Cr10BSi6 (P-31m)

The starting structure is that of V10BSi6 (P-31m), with V replaced by Cr.

VASP relaxed the atoms and the lattice in PBE, with PBE PAW potentials (B, Si, Cr_pv), a 520 eV cutoff, Gaussian smearing of 0.1 eV and 5×5×6 k-points along the computed cell's own vectors. The spins are collinear and spin–orbit coupling is left out, so no moment has an orbital part. An atom's moment is the part within a sphere round it, so the atoms' moments needn't add up to the cell's. In a test, such moments on V to Ni lay typically 0.2 to 0.4 μB from measured ordered moments. In a test, a search of spin orders like the one below ended with antiparallel spins for three in four known antiferromagnets, and with parallel ones for seven in eight ferromagnets.

Computing times, on virtual CPUs of a shared Intel Xeon server
Method | k-points | Work | Runs | Total CPU time
PBE (VASP) | 5×5×6 | 1 cell of 17 atoms, relaxed | 4 | 2.2 h
A total includes any relaxation, mostly from another method's geometry, and further runs for band edges, spin states, other properties or references, whose cells and meshes can differ.

The PBE formation energy is against the pure elements, each relaxed by the same method, and has no fitted corrections. In a test on known compounds, such values lay typically 0.05 eV per atom from measured enthalpies, and over 0.18 in one case of ten. It doesn't show whether the crystal is stable against other compounds.

The crystal is trigonal (P-31m). Its 17-atom cell in extended XYZ format, in Å:
17
Lattice="6.9557 0 0 -3.4778 6.0238 0 0 0 4.6769" pbc="T T T"
B 0 0 2.338
Si -1.381 2.392 1.161
Si 2.097 3.632 1.161
Si 2.761 0 1.161
Si -2.097 3.632 3.516
Si 1.381 2.392 3.516
Si 4.194 0 3.516
Cr -2.632 4.558 1.155
Cr 0.846 1.465 1.155
Cr 5.264 0 1.155
Cr -0.846 1.465 3.522
Cr 2.632 4.558 3.522
Cr 1.692 0 3.522
Cr 0 4.016 2.338
Cr 3.478 2.008 2.338
Cr 3.478 2.008 0
Cr 0 4.016 0

Spin moments in μB, in the same order of atoms:
PBE: −0.06 −0.04 −0.04 −0.04 −0.04 −0.04 −0.04 0.70 0.70 0.70 0.70 0.70 0.70 0.51 0.51 0.44 0.44

Net spin moment of the 17-atom cell: PBE gives 5.99 μB
Formation energy: PBE gives −0.326 eV/atom
Volume: PBE gives 11.53 Å³ per atom

In PBE the state given has parallel spins, and no gap or one of under 0.1 eV. Its spins started with sizes of 3 μB on Cr. The crystal was first relaxed from a start with parallel spins, and two other patterns of signs were then tried at that geometry. The first state is the one given. The nearest other had antiparallel spins that cancel, and lay 14 meV per atom of Cr above it. An order that wasn't tried may lie lower. The relaxation kept the symmetry of the atoms and their starting spins. Any distortions of under 0.02 Å were then averaged out.